Hexagonal Fe5Si from first principles

This crystal was modelled from Ni5Si (P-62m) by replacing Ni by Fe.

PBEsol: plane-wave DFT (VASP), gave the structure
PET-OMat-S: machine-learned potential, relaxed for itself
r2SCAN: meta-GGA DFT (GPAW), at the PBEsol geometry
MVS: meta-GGA DFT (VASP), at the PBEsol geometry

Computing times, on virtual CPUs of a shared AMD EPYC server
Method | k-points | One run
PBEsol (VASP) | 10×10×9 | not given
r2SCAN (GPAW) | 10×10×9 | 3.8 min on 8 CPUs
MVS (VASP) | 10×10×9 | not given
PET-OMat-S | n/a | under 1 s on 1 CPU
PBEsol+DMFT (w2dynamics) | 14×16×16 | not given
One run is the wall time to compute the 6-atom cell from scratch, at fixed geometry with those k-points, plus any analysis of its bands, orbitals and charges, which differs between methods. DMFT's k-points and times are for primitive cells, which can have fewer atoms, and one run covers its bands and all the iterations of its loop.

MVS is the meta-GGA “made very simple”, a forerunner of SCAN. The density of states is a broadened average over interpolated bands, and can be 20% or more from the value at the Fermi level itself. The spins were started parallel, and another order may lie lower. A review of the runs doubts the formation energy from r2SCAN (GPAW), as the result may owe much to the strain of another method's geometry.

The crystal is hexagonal (P-62m). Its primitive cell in POSCAR format:
Fe5Si
1.0
4.2236 0 0
-2.1118 3.6577 0
0 0 3.9656
Si Fe
1 5
Direct
0 0 0
0.3333 0.6667 0
0.6667 0.3333 0
0.3316 0 0.5
0.6684 0.6684 0.5
0 0.3316 0.5

Property | Method and value
Formation energy (eV/atom) | PBEsol gives −0.182, PET-OMat-S gives −0.108
Spin moment per atom (μB) | PBEsol gives 0.73, r2SCAN gives 1.95, MVS gives 2.06
Volume per atom (Å³) | PBEsol gives 10.21, PET-OMat-S gives 10.67
Bulk modulus (GPa) | PET-OMat-S gives 115
Density of states at E_F (states/eV per atom) | PBEsol gives 1.15, r2SCAN gives 0.90, MVS gives 0.86

It has no band gap in PBEsol, and the states at the Fermi level are mainly Fe d. RPA@PBEsol in the program VASP has no result, as its orbitals don't settle in one state in all of its runs. Dynamical mean-field theory (PBEsol+DMFT in w2dynamics; U = 6.6 eV and J = 0.82 eV on Fe d) describes the paramagnet at 600 K. Such results depend on U and J. The paramagnet is a Fermi liquid. It has a mass enhancement of 2.0 and unscreened d moments of up to 0.8 μB.

At 0 K, PET-OMat-S finds no imaginary vibration in a supercell of 48 atoms.